AgHZnP2O7 (P-1)

AgHZnP2O7 was derived from NaHZnP2O7 (P-1) by replacing Na by Ag.

VASP relaxed the cell in PBE, with PBE PAW potentials (H, O, P, Zn, Ag), a 520 eV cutoff, Gaussian smearing of 0.02 eV. That geometry also served for the hybrid HSE06@PBE (GPAW). A copy was also relaxed with the machine-learned potential MACE-MPA-0.

Computing times, on virtual CPUs of a shared server
Method | k-points | One run
PBE (VASP) | 4×4×4 | not given
mBJ (VASP) | 4×4×4 | not given
HSE06@PBE (GPAW) | 2×2×2 | 5 min on 6 CPUs
MACE-MPA-0 | n/a | under 1 s on 1 CPU
One run is the wall time to compute the 24-atom cell from scratch, at fixed geometry with those k-points, plus any analysis of its bands, orbitals and charges, which differs between methods.

The formation energy's elemental references include orthorhombic P.

data_AgHZnP2O7
_symmetry_space_group_name_H-M 'P-1'
_symmetry_Int_Tables_number 2
_cell_length_a 6.56
_cell_length_b 6.635
_cell_length_c 7.26
_cell_angle_alpha 64.54
_cell_angle_beta 83.5
_cell_angle_gamma 86.16
loop_
_atom_site_label
_atom_site_fract_x
_atom_site_fract_y
_atom_site_fract_z
H1 0.2778 0.9043 0.2018
O1 0.5361 0.2609 0.3847
O2 0.1688 0.1237 0.439
O3 0.4169 0.0961 0.1509
O4 0.0824 0.4636 0.7529
O5 0.2006 0.7545 0.271
O6 0.2823 0.468 0.1235
O7 0.8933 0.1736 0.0847
Ag1 0.3417 0.2119 0.7516
P1 0.3594 0.2235 0.2834
P2 0.118 0.6542 0.1345
Zn1 0.8493 0.2079 0.3513

At 0 K, MACE-MPA-0 finds no imaginary vibration at the zone centre.

Method | Band gap (eV) | Formation energy (eV/atom) | Volume per atom (Å³) | Bulk modulus (GPa)
PBE | 2.60 | −1.697 | 11.81 | n/a
HSE06@PBE | 4.45 | n/a | n/a | n/a
MACE-MPA-0 | n/a | −1.856 | 12.05 | 40

In PBE the gap is indirect; the valence edge is mainly Ag d and O p; the conduction edge is mainly O s and Ag s.